Relaxed structures: Pb5S3Te2

Films of Pb5S3Te2 with (11-20) faces were cut to different thicknesses. Each has the bulk's composition, and bare surfaces. Indices refer to the conventional cell of the ordered crystal (R-3m). On the cubic axes of the simpler crystal in which S and Te aren't told apart, (11-20) is of the type {110}. The in-plane lattice was held at the bulk's, and all atoms relaxed.

Pb5S3Te2 (R-3m), relaxed in PBEsol (Quantum ESPRESSO):
{"group": "R-3m", "cell": {"a": 4.321, "c": 52.839}, "sites": [["Pb", "3a", 0, 0, 0], ["Pb", "6c", 0, 0, 0.1971], ["Pb", "6c", 0, 0, 0.3945], ["S", "3b", 0, 0, 0.5], ["S", "6c", 0, 0, 0.3025], ["Te", "6c", 0, 0, 0.0987]]}

The (11-20) surface of Pb5S3Te2 (R-3m), 4.3 Å film, relaxed in PBEsol (Quantum ESPRESSO):
20
Lattice="17.7888 -0.0008 0 -1.0492 7.4099 0 0 0 15.1622" pbc="T T F"
Te 12.075 2.902 6.408
Te 4.665 4.508 6.408
Pb -0.525 3.705 6.533
Pb 14.297 0.52 6.642
Pb 6.879 2.124 6.635
Pb 9.861 5.285 6.635
Pb 2.442 6.889 6.642
S 8.894 0 6.944
S 1.468 1.573 6.973
S 15.272 5.837 6.973
S 15.797 2.132 8.189
S 8.37 3.705 8.218
S 0.943 5.277 8.189
Pb 10.385 1.58 8.527
Pb 2.967 3.184 8.52
Pb 13.773 4.225 8.52
Pb 6.354 5.829 8.527
Pb 0 0 8.629
Te 5.189 0.803 8.755
Te 11.55 6.606 8.755

The (11-20) surface of Pb5S3Te2 (R-3m), 6.5 Å film, relaxed in PBEsol (Quantum ESPRESSO):
30
Lattice="17.7888 -0.0008 0 -1.0492 7.4099 0 0 0 17.3244" pbc="T T F"
Te 11.962 3.029 6.331
Te 4.778 4.38 6.331
Pb 14.61 0.517 6.573
Pb 6.974 2.239 6.627
Pb 9.765 5.17 6.627
Pb 2.129 6.892 6.573
S 1.506 1.536 6.721
S 15.234 5.873 6.721
S 8.894 0 6.765
Pb -0.525 3.705 6.754
Pb 0 0 8.662
Te 5.11 0.681 8.662
Pb 10.362 1.479 8.662
S 15.822 2.218 8.662
Pb 3.167 3.133 8.662
S 8.37 3.705 8.662
Pb 13.572 4.276 8.662
S 0.917 5.191 8.662
Pb 6.378 5.93 8.662
Te 11.629 6.729 8.662
S 8.894 0 10.559
S 1.506 1.536 10.603
Pb -0.525 3.705 10.57
S 15.234 5.873 10.603
Pb 6.974 2.239 10.698
Pb 9.765 5.17 10.698
Pb 14.61 0.517 10.751
Pb 2.129 6.892 10.751
Te 11.962 3.029 10.993
Te 4.778 4.38 10.993

The (11-20) surface of Pb5S3Te2 (R-3m), 8.6 Å film, relaxed in PBEsol (Quantum ESPRESSO):
40
Lattice="17.7888 -0.0008 0 -1.0492 7.4099 0 0 0 19.4865" pbc="T T F"
Te 12.082 2.937 6.307
Te 4.658 4.472 6.307
Pb 14.44 0.66 6.563
Pb 6.99 2.219 6.579
Pb 9.749 5.19 6.579
Pb 2.299 6.749 6.563
S 8.894 0 6.685
Pb -0.525 3.705 6.664
S 1.416 1.484 6.775
S 15.324 5.925 6.775
Pb 10.376 1.527 8.403
S 15.774 2.177 8.388
Pb 2.968 3.058 8.405
S 8.37 3.705 8.41
Pb 13.772 4.351 8.405
S 0.965 5.233 8.388
Pb 6.363 5.883 8.403
Te 5.179 0.757 8.516
Te 11.56 6.652 8.516
Pb 0 0 8.586
Pb -0.525 3.705 10.901
Te 12.085 2.947 10.971
Te 4.655 4.462 10.971
S 8.894 0 11.076
Pb 14.296 0.646 11.082
S 1.49 1.528 11.098
Pb 6.888 2.178 11.084
Pb 9.852 5.231 11.084
S 15.25 5.882 11.098
Pb 2.443 6.763 11.082
S 15.849 2.22 12.711
S 0.891 5.189 12.711
Pb 0 0 12.822
S 8.37 3.705 12.802
Pb 10.274 1.485 12.907
Pb 2.824 3.044 12.924
Pb 13.916 4.365 12.924
Pb 6.466 5.924 12.907
Te 5.183 0.767 13.18
Te 11.557 6.642 13.18
